Crystal record: Y4ScInN6 (Pm)

Y4ScInN6 was modelled from Sc5AlN6 (P2/m; itself made from ScN by substitution) by replacing Al by In, then replacing 80% of the Sc by Y in an ordered pattern.

How was it computed?
Our DFT code relaxed the cell in HSE06, with our DFT code's soft PAW datasets, plane waves to 420 eV, Gaussian smearing of 0.02 eV, and energies, forces and stresses corrected to twice the k-points along each axis by r2SCAN's change. A copy was also relaxed with r2SCAN (our DFT code).

Computing times, on virtual CPUs of a shared Intel Xeon server
Method | k-points | One run
HSE06 (our DFT code) | 3×5×2 | 2.9 min on 1 CPU
r2SCAN (our DFT code) | 5×8×4 | 2.8 min on 2 CPUs
r2SCAN+D3(BJ) (our DFT code) | 5×8×4 | 4.7 min on 2 CPUs
One run is the wall time to compute the 12-atom cell from scratch, at fixed geometry with those k-points, plus any analysis of its bands, orbitals and charges, which differs between methods. Semilocal runs correct the energies, forces and stresses of HSE06 (our DFT code) for a coarse k-mesh, and a single run's time leaves them out.

The HSE06 k-mesh is coarse, which can put its gap about 0.05 eV off.

Where are the atoms?
data_Y4ScInN6
_symmetry_space_group_name_H-M 'Pm'
_symmetry_Int_Tables_number 6
_cell_length_a 5.87
_cell_length_b 3.387
_cell_length_c 8.268
_cell_angle_alpha 90
_cell_angle_beta 90.42
_cell_angle_gamma 90
loop_
_atom_site_label
_atom_site_fract_x
_atom_site_fract_y
_atom_site_fract_z
N1 0.4929 0 0.9942
N2 0.8363 0 0.3373
N3 0.1699 0 0.6722
N4 0.0052 0.5 0.9967
N5 0.3387 0.5 0.3322
N6 0.6451 0.5 0.6766
In1 0.007 0.5 0.4967
Y1 0.8363 0 0.8272
Y2 0.1687 0 0.1641
Y3 0.4968 0 0.505
Sc1 0.3357 0.5 0.8325
Y4 0.6675 0.5 0.1654

What is known of its stability?
At 0 K, HSE06 finds no imaginary vibration at the zone centre. Its HSE06 energy of mixing from Sc5InN6 and Y5InN6 in the P2/m structure is +32 meV/atom.

What does the calculation predict?
Property | HSE06 | r2SCAN
Band gap (eV) | 1.60 | 1.02
Formation energy (eV/atom) | −1.489 | −1.631
Volume per atom (Å³) | 13.70 | 13.83

In HSE06 the gap is direct. Local-orbital LDA in the program CP2K disagrees on the band gap, giving 0.48 eV. PBEsol in our DFT code disagrees on the band gap, giving 0.53 eV.